Relaxed structures: In2GaP3

In In2GaP3, one Ga atom in 4 was replaced by Al or Zn. All runs used one cell of 24 atoms, in which the atoms and the lattice relaxed.

In2GaP3 (P21), relaxed in r2SCAN+D3(BJ)-ATM:
{"group": "P2_1", "cell": {"a": 4.033, "b": 6.649, "c": 10.736, "beta": 100.82}, "sites": [["Ga", "2a", 0.447, 0.4976, 0.8938], ["In", "2a", 0.1061, 0.5014, 0.2123], ["In", "2a", 0.2192, 0.0018, 0.4385], ["P", "2a", 0.104, 0.886, 0.2083], ["P", "2a", 0.2204, 0.3815, 0.4406], ["P", "2a", 0.4506, 0.8566, 0.9012]]}

Al substituting for Ga in In2GaP3 (P21), 1 in 4, relaxed in r2SCAN:
24
Lattice="4.051 -0.0004 6.6729 4.051 0.0009 -6.6729 2.0261 10.5808 -0.001" pbc="T T T"
P 6.076 8.379 -5.915
Ga 6.076 1.127 -3.318
In 4.051 4.641 -3.348
In 6.075 8.334 -3.348
P 4.049 2.205 -2.575
P 6.077 5.918 -2.546
P 4.052 9.537 -2.379
P 8.102 9.535 -2.383
In 4.048 2.249 -0.007
In 8.105 2.247 -0.008
In 2.023 5.94 -0.013
In 6.079 5.94 -0.013
Al 4.052 9.454 0.019
Ga 8.103 9.457 0.014
P 4.051 4.665 0.79
P 8.102 4.662 0.792
P 6.079 8.379 0.758
P 2.026 1.043 0.96
P 6.077 1.047 0.952
Ga 6.076 1.123 3.348
In 4.051 4.64 3.322
In 6.079 8.333 3.325
P 4.052 2.204 4.098
P 6.076 5.918 4.127

Al substituting for Ga in In2GaP3 (P21), 1 in 4, relaxed in PBEsol:
24
Lattice="4.0362 -0.0003 6.6438 4.0362 0.001 -6.6438 2.019 10.5315 -0.001" pbc="T T T"
P 6.052 8.338 -5.889
Ga 6.054 1.126 -3.301
In 4.036 4.62 -3.332
In 6.053 8.295 -3.334
P 4.033 2.196 -2.563
P 6.055 5.891 -2.534
P 4.037 9.491 -2.372
P 8.073 9.488 -2.375
In 4.033 2.238 -0.009
In 8.076 2.236 -0.01
In 2.016 5.911 -0.011
In 6.057 5.912 -0.011
Al 4.038 9.406 0.02
Ga 8.074 9.411 0.013
P 4.037 4.643 0.787
P 8.072 4.639 0.789
P 6.06 8.337 0.755
P 6.054 1.045 0.946
P 2.019 1.042 0.957
Ga 6.054 1.121 3.332
In 4.036 4.619 3.31
In 6.057 8.295 3.31
P 4.038 2.195 4.08
P 6.054 5.891 4.11

Al substituting for Ga in In2GaP3 (P21), 1 in 4, relaxed in r2SCAN+D3(BJ)-ATM:
24
Lattice="4.0355 -0.0004 6.6496 4.0355 0.0009 -6.6495 2.0184 10.543 -0.001" pbc="T T T"
P 6.053 8.35 -5.894
Ga 6.053 1.124 -3.306
In 4.035 4.623 -3.336
In 6.051 8.305 -3.337
P 4.033 2.196 -2.566
P 6.054 5.898 -2.537
P 4.036 9.504 -2.37
P 8.072 9.501 -2.374
In 4.033 2.24 -0.008
In 8.074 2.238 -0.009
In 2.016 5.92 -0.012
In 6.056 5.92 -0.013
Al 4.037 9.419 0.019
Ga 8.072 9.423 0.014
P 4.036 4.648 0.787
P 8.071 4.644 0.789
P 6.056 8.349 0.755
P 6.053 1.043 0.95
P 2.018 1.039 0.958
Ga 6.053 1.119 3.335
In 4.036 4.623 3.311
In 6.056 8.304 3.313
P 4.037 2.196 4.083
P 6.053 5.898 4.112

Zn substituting for Ga in In2GaP3 (P21), 1 in 4, relaxed in r2SCAN:
24
Lattice="4.0281 0.0018 6.6925 4.0282 -0.0036 -6.6925 2.0117 10.5705 0.0043" pbc="T T T"
P 6.043 8.375 -5.933
In 4.025 4.626 -3.351
In 6.012 8.336 -3.389
Ga 6.041 1.124 -3.329
P 4.017 2.197 -2.567
P 6.043 5.92 -2.541
P 4.026 9.532 -2.371
P 8.054 9.516 -2.385
In 4.003 2.244 0.002
In 8.083 2.228 -0.002
In 2.001 5.964 0
In 6.053 5.966 -0.006
Zn 4.027 9.445 0.005
Ga 8.054 9.411 0.02
P 8.052 4.643 0.807
P 4.03 4.668 0.799
P 6.037 8.378 0.76
P 6.04 1.035 0.943
P 2.017 1.027 0.99
Ga 6.041 1.092 3.339
In 4.029 4.63 3.332
In 6.067 8.339 3.304
P 4.038 2.201 4.122
P 6.04 5.925 4.155

Zn substituting for Ga in In2GaP3 (P21), 1 in 4, relaxed in PBEsol:
24
Lattice="4.0079 0.0015 6.6611 4.0081 -0.0033 -6.6612 2.0016 10.5203 0.0038" pbc="T T T"
P 6.021 8.34 -5.908
In 5.981 8.297 -3.377
Ga 6.01 1.121 -3.315
In 4.005 4.604 -3.332
P 3.996 2.187 -2.555
P 6.013 5.896 -2.528
P 4.006 9.485 -2.353
P 8.014 9.468 -2.376
In 3.981 2.233 0.001
In 8.044 2.218 -0.003
In 1.991 5.937 0.004
In 6.023 5.939 -0.003
Zn 4.007 9.397 0.004
Ga 8.014 9.363 0.019
P 4.01 4.644 0.795
P 8.011 4.619 0.806
P 5.999 8.342 0.754
P 6.01 1.031 0.936
P 2.007 1.013 0.98
Ga 6.011 1.088 3.322
In 4.008 4.608 3.318
In 6.037 8.299 3.286
P 4.018 2.191 4.103
P 6.009 5.9 4.138

Zn substituting for Ga in In2GaP3 (P21), 1 in 4, relaxed in r2SCAN+D3(BJ)-ATM:
24
Lattice="4.0117 0.0017 6.6692 4.0118 -0.0035 -6.6693 2.0035 10.5322 0.0041" pbc="T T T"
P 6.02 8.346 -5.913
In 5.988 8.307 -3.379
Ga 6.016 1.121 -3.317
In 4.009 4.608 -3.339
P 4 2.189 -2.558
P 6.019 5.901 -2.533
P 4.01 9.498 -2.361
P 8.021 9.482 -2.375
In 3.986 2.234 0
In 8.051 2.218 -0.004
In 1.993 5.943 0.001
In 6.029 5.945 -0.006
Zn 4.01 9.409 0.005
Ga 8.021 9.377 0.02
P 4.014 4.649 0.795
P 8.019 4.624 0.804
P 6.011 8.348 0.757
P 6.016 1.031 0.94
P 2.009 1.021 0.988
Ga 6.017 1.089 3.327
In 4.012 4.612 3.321
In 6.042 8.309 3.292
P 4.022 2.193 4.107
P 6.015 5.905 4.141
